Tetragonal Cu4HfS4 from first principles

This crystal was modelled from Au4TiS4 (I-42m; itself made from Cu4TiS4 by substitution) by replacing Ti by Hf, then replacing Au by Cu.

VASP relaxed the cell in PBE, with PBE PAW potentials (S, Cu, Hf_pv), a 500 eV cutoff, Gaussian smearing of 0.02 eV. A copy was also relaxed with the machine-learned potential PET-OMAD-S.

Computing times, on virtual CPUs of a shared server
Method | k-points | One run
PBE (VASP) | 7×7×7 | 5.2 min on 1 CPU
PET-OMAD-S | n/a | under 1 s on 1 CPU
One run is the wall time to compute the 9-atom cell from scratch, at fixed geometry with those k-points, plus any analysis of its bands, orbitals and charges, which differs between methods.

The formation energy's elemental references include the S8 molecule.

The crystal is tetragonal (I-42m). Its primitive cell in extended XYZ format, in Å:
9
Lattice="-2.7825 2.7825 5.421 2.7825 -2.7825 5.421 2.7825 2.7825 -5.421" pbc="T T T"
S -1.394 1.394 6.801
S 1.394 1.394 4.041
S 1.389 1.389 -1.38
S 1.394 -1.394 6.801
Hf 0 0 0
Cu 0 2.782 0
Cu 2.782 0 0
Cu 0 0 2.8
Cu 0 0 8.042

Band gap (eV): PBE gives 1.48
Formation energy (eV/atom): PBE gives −0.596, PET-OMAD-S gives −0.627
Volume per atom (Å³): PBE gives 18.65, PET-OMAD-S gives 17.64
Bulk modulus (GPa): PET-OMAD-S gives 85
Harmonic-mean electron mass (m_e): PBE gives 0.339
Harmonic-mean hole mass (m_e): PBE gives 1.24

In PBE the gap is direct; the valence edge is mainly Cu d and S p.

At 0 K, PET-OMAD-S finds no imaginary vibration in a supercell of 72 atoms.